Relaxed structures: Ba2AgAu4Sb3

In Ba2AgAu4Sb3, every Au atom was replaced by Cu or Hg. Each began in the structure of Ba2AgAu4Sb3, and the atoms and the lattice relaxed within its symmetry.

Ba2AgCu4Sb3 (P-4m2), relaxed in PBEsol (VASP):
{"group": "P-4m2", "cell": {"a": 4.573, "c": 10.531}, "sites": [["Ag", "1a", 0, 0, 0], ["Ba", "2g", 0, 0.5, 0.255], ["Cu", "1c", 0.5, 0.5, 0.5], ["Cu", "1d", 0, 0, 0.5], ["Cu", "2g", 0, 0.5, 0.8769], ["Sb", "1b", 0.5, 0.5, 0], ["Sb", "2g", 0, 0.5, 0.6292]]}

Ba2AgHg4Sb3 (P-4m2), unstable to distortion according to a learned potential, relaxed in PBEsol (VASP):
{"group": "P-4m2", "cell": {"a": 5.287, "c": 10.34}, "sites": [["Ag", "1a", 0, 0, 0], ["Ba", "2g", 0, 0.5, 0.25], ["Hg", "1c", 0.5, 0.5, 0.5], ["Hg", "1d", 0, 0, 0.5], ["Hg", "2g", 0, 0.5, 0.8976], ["Sb", "1b", 0.5, 0.5, 0], ["Sb", "2g", 0, 0.5, 0.6276]]}

Ba2AgHg4Sb3 (P-4m2), held on the lattice of Ba2AgAu4Sb3, relaxed in r2SCAN (VASP):
{"group": "P-4m2", "cell": {"a": 4.849, "c": 11.058}, "sites": [["Ag", "1a", 0, 0, 0], ["Ba", "2g", 0, 0.5, 0.2493], ["Hg", "1c", 0.5, 0.5, 0.5], ["Hg", "1d", 0, 0, 0.5], ["Hg", "2g", 0, 0.5, 0.8777], ["Sb", "1b", 0.5, 0.5, 0], ["Sb", "2g", 0, 0.5, 0.6355]]}

Ba2AgHg4Sb3 (P-4m2), held on the lattice of Ba2AgAu4Sb3, relaxed in PBEsol (VASP):
{"group": "P-4m2", "cell": {"a": 4.775, "c": 10.995}, "sites": [["Ag", "1a", 0, 0, 0], ["Ba", "2g", 0, 0.5, 0.2486], ["Hg", "1c", 0.5, 0.5, 0.5], ["Hg", "1d", 0, 0, 0.5], ["Hg", "2g", 0, 0.5, 0.8769], ["Sb", "1b", 0.5, 0.5, 0], ["Sb", "2g", 0, 0.5, 0.636]]}
